Relaxed structures: LaNbO4

Films of LaNbO4 with (001) faces were cut to different thicknesses. Each has the bulk's composition, and bare surfaces. The in-plane lattice was held at the bulk's, and all atoms relaxed.

The (001) surface of LaNbO4 (I41/a), 5.9 Å film, relaxed in r2SCAN (VASP):
12
Lattice="5.4029 0 0 0 5.4029 0 0 0 17.9277" pbc="T T F"
O 4.302 1.003 6.654
O 1.101 4.4 6.654
La 2.701 2.701 7.503
Nb 0 0 7.705
O 1.149 1.322 8.534
O 4.254 4.081 8.534
O 3.851 1.322 9.394
O 1.552 4.081 9.394
Nb 2.701 0 10.223
La 0 2.701 10.424
O 1.6 1.003 11.273
O 3.803 4.4 11.273

The (001) surface of LaNbO4 (I41/a), 8.8 Å film, relaxed in r2SCAN (VASP):
18
Lattice="5.4029 0 0 0 5.4029 0 0 0 20.8589" pbc="T T F"
O 4.241 0.958 6.661
O 1.162 4.445 6.661
La 2.701 2.701 7.539
Nb 0 0 7.69
O 1.028 1.393 8.537
O 4.374 4.01 8.537
O 3.682 1.241 9.425
O 1.721 4.162 9.425
Nb 2.701 0 10.429
La 0 2.701 10.429
O 1.46 0.981 11.434
O 3.942 4.422 11.434
O 4.095 1.673 12.322
O 1.308 3.73 12.322
Nb 2.701 2.701 13.169
La 0 0 13.32
O 1.744 1.54 14.198
O 3.659 3.863 14.198

The (001) surface of LaNbO4 (I41/a), 11.7 Å film, relaxed in r2SCAN (VASP):
24
Lattice="5.4029 0 0 0 5.4029 0 0 0 23.7901" pbc="T T F"
O 4.249 0.969 6.663
O 1.154 4.434 6.663
La 2.701 2.701 7.554
Nb 0 0 7.689
O 1.039 1.363 8.563
O 4.364 4.04 8.563
O 3.67 1.303 9.427
O 1.733 4.099 9.427
Nb 2.701 0 10.381
La 0 2.701 10.452
O 1.407 0.852 11.411
O 3.996 4.551 11.411
O 3.996 1.849 12.379
O 1.407 3.554 12.379
La 0 0 13.338
Nb 2.701 2.701 13.41
O 1.733 1.398 14.363
O 3.67 4.005 14.363
O 4.364 1.338 15.227
O 1.039 4.064 15.227
Nb 0 2.701 16.102
La 2.701 0 16.237
O 1.154 1.732 17.127
O 4.249 3.671 17.127
